Relaxed structures: SeBr

Hydrostatic pressure was applied to SeBr. The atoms and the lattice relaxed at each pressure.

SeBr (Aea2), at 2 GPa, relaxed in rev-vdW-DF2 (VASP):
{"group": "Aea2", "cell": {"a": 16.068, "b": 6.336, "c": 4.009}, "sites": [["Br", "8b", 0.1682, 0.4885, 0.5188], ["Se", "8b", 0.0493, 0.351, 0.1686]]}

SeBr (Aea2), at 4 GPa, relaxed in rev-vdW-DF2 (VASP):
{"group": "Aea2", "cell": {"a": 15.966, "b": 6.234, "c": 3.891}, "sites": [["Br", "8b", 0.1693, 0.4905, 0.5275], ["Se", "8b", 0.0496, 0.3466, 0.1599]]}

SeBr (Aea2), at 6 GPa, relaxed in rev-vdW-DF2 (VASP):
{"group": "Aea2", "cell": {"a": 14.322, "b": 5.768, "c": 4.507}, "sites": [["Br", "8b", 0.1741, 0.4225, 0.5333], ["Se", "8b", 0.0515, 0.3373, 0.1541]]}

SeBr (Aea2), at 8 GPa, relaxed in rev-vdW-DF2 (VASP) (doubtful):
{"group": "Aea2", "cell": {"a": 14.024, "b": 5.65, "c": 4.522}, "sites": [["Br", "8b", 0.175, 0.4125, 0.5373], ["Se", "8b", 0.0519, 0.3326, 0.1501]]}

SeBr (Aea2), at 8 GPa, relaxed in LDA (Quantum ESPRESSO):
{"group": "Aea2", "cell": {"a": 13.741, "b": 5.547, "c": 4.442}, "sites": [["Br", "8b", 0.1755, 0.4117, 0.5406], ["Se", "8b", 0.0519, 0.3302, 0.1468]]}
